Y3ScIn4 (Im-3m)

Y3ScIn4 was modelled from YAl (Pm-3m) by replacing 25% of the Y by Sc in an ordered pattern, then replacing Al by In.

r2SCAN: meta-GGA DFT (VASP), gave the structure
HSE06: hybrid DFT (VASP), at the r2SCAN geometry
PBEsol: plane-wave DFT (VASP), relaxed for itself
PET-OMAD-S: machine-learned potential, relaxed for itself

Computing times, on virtual CPUs of a shared Intel Xeon server
Method | k-points | One run
r2SCAN (VASP) | 8×8×8 | not given
r2SCAN (GPAW) | 8×8×8 | 2.4 min on 8 CPUs
PBEsol (VASP) | 8×8×8 | not given
TPSS (VASP) | 8×8×8 | not given
r2SCAN-L (VASP) | 8×8×8 | not given
HSE06 (VASP) | 6×6×6 | not given
HSE12s (VASP) | 6×6×6 | not given
PET-OMAD-S | n/a | under 1 s on 1 CPU
One run is the wall time to compute the 8-atom cell from scratch, at fixed geometry with those k-points, plus any analysis of its bands, orbitals and charges, which differs between methods. HSE06 (VASP) takes its exact exchange from every second k-point along each axis.

HSE06 tends to make a metal's bands too wide and its moments too large, so a GGA is often nearer to measurement. The density of states is a broadened average over interpolated bands, and can be 20% or more from the value at the Fermi level itself.

The crystal is cubic, Im-3m (No. 229), with a = 7.420 Å. Its sites are In 8c (1/4, 1/4, 1/4); Sc 2a (0, 0, 0); Y 6b (0, 0, 1/2).

Property | r2SCAN | HSE06 | PBEsol | PET-OMAD-S
Formation energy (eV/atom) | −0.578 | n/a | −0.519 | −0.526
Volume per atom (Å³) | 25.53 | n/a | 24.57 | 24.56
Bulk modulus (GPa) | n/a | n/a | n/a | 62
Density of states at E_F (states/eV per atom) | 0.49 | 0.39 | 0.50 | n/a

It has no band gap in r2SCAN, and the states at the Fermi level are mainly Y d and Sc d. It has none in HSE06 or HSE12s either.

At 0 K, PET-OMAD-S finds no imaginary vibration in a supercell of 64 atoms.